Relaxed structures: Ni2GaBi

A uniaxial stress strained Ni2GaBi along [001]. Positive strain is tensile. Indices refer to the conventional cell of the ordered crystal (Pmn21). The atoms and the rest of the lattice relaxed, so that the only stress is the imposed one.

Ni2GaBi (Pmn21), -1.5% uniaxial strain along [001], relaxed in PBE (VASP):
{"group": "Pmn2_1", "cell": {"a": 4.073, "b": 6.28, "c": 5.094}, "sites": [["Bi", "2a", 0, 0.4164, 0.1348], ["Ga", "2a", 0, 0.9198, 0.3563], ["Ni", "2a", 0, 0.2314, 0.6487], ["Ni", "2a", 0, 0.8518, 0.8603]]}

Ni2GaBi (Pmn21), -0.75% uniaxial strain along [001], relaxed in PBE (VASP):
{"group": "Pmn2_1", "cell": {"a": 4.063, "b": 6.258, "c": 5.133}, "sites": [["Bi", "2a", 0, 0.4168, 0.1338], ["Ga", "2a", 0, 0.9202, 0.3564], ["Ni", "2a", 0, 0.2313, 0.6493], ["Ni", "2a", 0, 0.8504, 0.8605]]}

Ni2GaBi (Pmn21), +0.75% uniaxial strain along [001], relaxed in PBE (VASP):
{"group": "Pmn2_1", "cell": {"a": 4.043, "b": 6.213, "c": 5.21}, "sites": [["Bi", "2a", 0, 0.4181, 0.1314], ["Ga", "2a", 0, 0.9213, 0.3566], ["Ni", "2a", 0, 0.2307, 0.6511], ["Ni", "2a", 0, 0.8467, 0.861]]}

Ni2GaBi (Pmn21), +1.5% uniaxial strain along [001], relaxed in PBE (VASP):
{"group": "Pmn2_1", "cell": {"a": 4.032, "b": 6.191, "c": 5.249}, "sites": [["Bi", "2a", 0, 0.4188, 0.1298], ["Ga", "2a", 0, 0.9221, 0.3568], ["Ni", "2a", 0, 0.2303, 0.6522], ["Ni", "2a", 0, 0.8444, 0.8611]]}

Ni2GaBi (Pmn21), +1.5% uniaxial strain along [001], other dimensions held, relaxed in PBE (VASP):
{"group": "Pmn2_1", "cell": {"a": 4.053, "b": 6.235, "c": 5.249}, "sites": [["Bi", "2a", 0, 0.4181, 0.1305], ["Ga", "2a", 0, 0.9222, 0.3559], ["Ni", "2a", 0, 0.229, 0.6517], ["Ni", "2a", 0, 0.8463, 0.8619]]}
